Relaxed structures: W2MoSi6

Biaxial strain was applied to W2MoSi6 in the (010) plane. Positive strain is tensile. Indices refer to the conventional cell of the ordered crystal (C222). On the hexagonal axes of the simpler crystal in which Mo and W aren't told apart, (010) is of the type {10-10}. The atoms and the rest of the lattice relaxed, so that the only stress is the imposed one.

W2MoSi6 (C222), -1.2% biaxial strain in the (010) plane, relaxed in LDA (VASP):
{"group": "C222", "cell": {"a": 4.506, "b": 7.96, "c": 6.489}, "sites": [["Mo", "2c", 0, 0.5, 0.5], ["Si", "4h", 0, 0.1628, 0.5], ["Si", "8l", 0.2468, 0.0818, 0.1674], ["W", "4k", 0.25, 0.25, 0.8331]]}

W2MoSi6 (C222), -2.4% biaxial strain in the (010) plane, relaxed in LDA (VASP):
{"group": "C222", "cell": {"a": 4.452, "b": 8.022, "c": 6.411}, "sites": [["Mo", "2c", 0, 0.5, 0.5], ["Si", "4h", 0, 0.1621, 0.5], ["Si", "8l", 0.2467, 0.0818, 0.1673], ["W", "4k", 0.25, 0.25, 0.8331]]}

W2MoSi6 (C222), -3.6% biaxial strain in the (010) plane, relaxed in LDA (VASP):
{"group": "C222", "cell": {"a": 4.397, "b": 8.094, "c": 6.332}, "sites": [["Mo", "2c", 0, 0.5, 0.5], ["Si", "4h", 0, 0.1614, 0.5], ["Si", "8l", 0.2466, 0.0818, 0.1671], ["W", "4k", 0.25, 0.25, 0.8331]]}

W2MoSi6 (C222), -3.6% biaxial strain in the (010) plane, other dimensions held, relaxed in LDA (VASP):
{"group": "C222", "cell": {"a": 4.397, "b": 7.907, "c": 6.332}, "sites": [["Mo", "2c", 0, 0.5, 0.5], ["Si", "4h", 0, 0.1623, 0.5], ["Si", "8l", 0.2464, 0.0815, 0.1673], ["W", "4k", 0.25, 0.25, 0.8332]]}
